Relaxed structures: C6H8N8S8

In C6H8N8S8 at 3 GPa, every N atom was replaced by P, As or Bi. Each began in the structure of C6H8N8S8, and the atoms and the lattice relaxed at 3 GPa within its symmetry.

C6H8N8S8 (C2/m), at 3 GPa, relaxed in rVV10:
{"group": "C2/m", "cell": {"a": 14.779, "b": 10.639, "c": 4.76, "beta": 104.49}, "sites": [["C", "4h", 0, 0.0664, 0.5], ["C", "8j", 0.0746, 0.1028, 0.3752], ["H", "4i", 0.1565, 0.5, 0.5471], ["H", "4i", 0.2306, 0, 0.251], ["H", "8j", 0.1839, 0.4205, 0.8658], ["N", "4i", 0.1205, 0, 0.3075], ["N", "4i", 0.1974, 0.5, 0.7564], ["N", "8j", 0.0973, 0.2219, 0.3115], ["S", "8j", 0.0152, 0.3396, 0.3048], ["S", "8j", 0.1936, 0.2632, 0.1926]]}

C6H8P8S8 (C2/m), at 3 GPa, relaxed in rVV10:
{"group": "C2/m", "cell": {"a": 13.496, "b": 12.601, "c": 5.114, "beta": 103.74}, "sites": [["C", "4h", 0, 0.0587, 0.5], ["C", "8j", 0.0648, 0.1015, 0.7376], ["H", "4i", 0.1608, 0.5, 0.6285], ["H", "4i", 0.1811, 0, 0.4444], ["H", "8j", 0.1865, 0.4071, 0.2681], ["P", "4i", 0.1255, 0, 0.9603], ["P", "4i", 0.2151, 0.5, 0.4229], ["P", "8j", 0.1238, 0.226, 0.8405], ["S", "8j", 0.0235, 0.3603, 0.8143], ["S", "8j", 0.1858, 0.2122, 0.241]]}

C6H8As8S8 (C2/m), at 3 GPa, relaxed in rVV10:
{"group": "C2/m", "cell": {"a": 15.446, "b": 12.559, "c": 5.193, "beta": 104.93}, "sites": [["As", "4i", 0.0891, 0, 0.0074], ["As", "4i", 0.2288, 0.5, 0.2349], ["As", "8j", 0.1145, 0.2419, 0.772], ["C", "4h", 0, 0.06, 0.5], ["C", "8j", 0.0524, 0.1071, 0.7328], ["H", "4i", 0.1524, 0.5, 0.378], ["H", "4i", 0.2001, 0, 0.4966], ["H", "8j", 0.2021, 0.3232, 0.246], ["S", "8j", 0.0063, 0.3745, 0.8118], ["S", "8j", 0.174, 0.2164, 0.2192]]}

C6H8Bi8S8 (C2/m), at 3 GPa, relaxed in rVV10:
{"group": "C2/m", "cell": {"a": 17.348, "b": 13.48, "c": 4.77, "beta": 98.82}, "sites": [["Bi", "4i", 0.1162, 0, 0.0256], ["Bi", "4i", 0.1697, 0.5, 0.157], ["Bi", "8j", 0.1094, 0.2555, 0.6865], ["C", "4h", 0, 0.058, 0.5], ["C", "8j", 0.0546, 0.1054, 0.7037], ["H", "4i", 0.193, 0.5, 0.5496], ["H", "4i", 0.215, 0, 0.8358], ["H", "8j", 0.2045, 0.3062, 0.2247], ["S", "8j", 0.0181, 0.376, 0.2203], ["S", "8j", 0.1914, 0.2048, 0.2237]]}
